Relaxed structures: Mn3Ga

Hydrostatic pressure was applied to Mn3Ga. The atoms and the lattice relaxed at each pressure.

Mn3Ga (Fm-3m), spin-polarized, relaxed in PBEsol (GPAW):
{"group": "Fm-3m", "cell": {"a": 5.725}, "sites": [["Ga", "4b", 0, 0, 0.5], ["Mn", "4a", 0, 0, 0], ["Mn", "8c", 0.25, 0.25, 0.25]]}

Mn3Ga (Fm-3m), spin-polarized, relaxed in LDA (our DFT code):
{"group": "Fm-3m", "cell": {"a": 5.611}, "sites": [["Ga", "4b", 0, 0, 0.5], ["Mn", "4a", 0, 0, 0], ["Mn", "8c", 0.25, 0.25, 0.25]]}

Mn3Ga (Fm-3m), at 1.5 GPa, spin-polarized, relaxed in PBEsol (GPAW):
{"group": "Fm-3m", "cell": {"a": 5.709}, "sites": [["Ga", "4b", 0, 0, 0.5], ["Mn", "4a", 0, 0, 0], ["Mn", "8c", 0.25, 0.25, 0.25]]}

Mn3Ga (Fm-3m), at 1.5 GPa, spin-polarized, relaxed in LDA (our DFT code):
{"group": "Fm-3m", "cell": {"a": 5.599}, "sites": [["Ga", "4b", 0, 0, 0.5], ["Mn", "4a", 0, 0, 0], ["Mn", "8c", 0.25, 0.25, 0.25]]}

Mn3Ga (Fm-3m), at 1.5 GPa, spin-polarized, relaxed in HSE06 (our DFT code) (doubtful):
{"group": "Fm-3m", "cell": {"a": 6.313}, "sites": [["Ga", "4b", 0, 0, 0.5], ["Mn", "4a", 0, 0, 0], ["Mn", "8c", 0.25, 0.25, 0.25]]}

Mn3Ga (Fm-3m), at 3 GPa, spin-polarized, relaxed in PBEsol (GPAW):
{"group": "Fm-3m", "cell": {"a": 5.693}, "sites": [["Ga", "4b", 0, 0, 0.5], ["Mn", "4a", 0, 0, 0], ["Mn", "8c", 0.25, 0.25, 0.25]]}

Mn3Ga (Fm-3m), at 3 GPa, spin-polarized, relaxed in LDA (our DFT code):
{"group": "Fm-3m", "cell": {"a": 5.586}, "sites": [["Ga", "4b", 0, 0, 0.5], ["Mn", "4a", 0, 0, 0], ["Mn", "8c", 0.25, 0.25, 0.25]]}

Mn3Ga (Fm-3m), at 6 GPa, spin-polarized, relaxed in PBEsol (GPAW):
{"group": "Fm-3m", "cell": {"a": 5.665}, "sites": [["Ga", "4b", 0, 0, 0.5], ["Mn", "4a", 0, 0, 0], ["Mn", "8c", 0.25, 0.25, 0.25]]}

Mn3Ga (Fm-3m), at 6 GPa, spin-polarized, relaxed in LDA (our DFT code):
{"group": "Fm-3m", "cell": {"a": 5.563}, "sites": [["Ga", "4b", 0, 0, 0.5], ["Mn", "4a", 0, 0, 0], ["Mn", "8c", 0.25, 0.25, 0.25]]}

Mn3Ga (Fm-3m), at 6 GPa, spin-polarized, relaxed in r2SCAN (our DFT code):
{"group": "Fm-3m", "cell": {"a": 5.782}, "sites": [["Ga", "4b", 0, 0, 0.5], ["Mn", "4a", 0, 0, 0], ["Mn", "8c", 0.25, 0.25, 0.25]]}

Mn3Ga (Fm-3m), at 6 GPa, spin-polarized, relaxed in HSE06 (our DFT code) (doubtful):
{"group": "Fm-3m", "cell": {"a": 6.211}, "sites": [["Ga", "4b", 0, 0, 0.5], ["Mn", "4a", 0, 0, 0], ["Mn", "8c", 0.25, 0.25, 0.25]]}
